Trigonal TiMoNi2Zn2 from first principles

This crystal was built from TiNbNi2Zn2 (P-3m1) by replacing Nb by Mo.

How was it computed?
Structure relaxed by r2SCAN in a DFT program. Relaxed separately: the hybrid HSE06.

Computing times, on virtual CPUs of a shared Intel Xeon server
Method | k-points | One run
r2SCAN | 10×10×7 | 80 s on 1 CPU
HSE06 | 8×8×6 | 75 s on 4 CPUs
HSEsol+SOC | 8×8×6 | 3 min on 16 CPUs
One run is the wall time to compute the 6-atom cell from scratch, at fixed geometry with those k-points, plus any analysis of its bands, orbitals and charges, which differs between methods.

The properties listed below are for a state with no moment on Ni. The plasma energy is the unscreened one, from the bands' slopes on the Fermi surface, which was sampled on a fine grid of its own, and not on the k-mesh. It is not the plasmon's energy, which is shifted by transitions between bands. Among metals that have been measured, Drude fits to optical data mostly come within 10% of such values for simple and noble metals. They are up to about 40% lower for transition metals and their compounds, and lower still for strongly correlated ones. The mean over directions is a root mean square. The resistivity is only the part that phonons cause in a perfect, ordered crystal, by the Boltzmann equation with harmonic phonons and no thermal expansion. In tests, half of 74 compounds measured 1.1 to 2 times r2SCAN's value, or 1.2 to 2.1 times PBEsol's, in part from their defects. A quarter measured more, carbides often several times as much, and a few about a third less than was computed. The mean over directions is the inverse of the mean conductivity, and is near a polycrystal's value. HSE06 tends to make a metal's bands too wide and its moments too large, so a GGA is often nearer to measurement.

Where are the atoms?
The crystal is trigonal (P-3m1). Its primitive cell in JSON:
{"lattice_angstrom": [[4.2249, 0.0, 0.0], [-2.1124, 3.6588, 0.0], [0.0, 0.0, 5.0213]], "species": ["Ti", "Ni", "Ni", "Zn", "Zn", "Mo"], "fractional": [[0.0, 0.0, 0.0], [0.3333, 0.6667, 0.2538], [0.6667, 0.3333, 0.7462], [0.3333, 0.6667, 0.7488], [0.6667, 0.3333, 0.2512], [0.0, 0.0, 0.5]]}

What does the calculation predict?
Property | r2SCAN | HSE06
Formation energy (eV/atom) | −0.213 | −0.169
Volume per atom (Å³) | 12.94 | 13.00
Resistivity from phonons at 300 K (mean over directions), in μΩ cm | 27.9 | n/a
Drude plasma energy (mean over directions), in eV | 3.05 | n/a

It has no band gap in r2SCAN, and the states at the Fermi level are mainly Mo d and Ni d. It has none in HSE06 or HSEsol+SOC either.

What is known of its stability?
At 0 K, r2SCAN finds no imaginary vibration in a supercell of 192 atoms.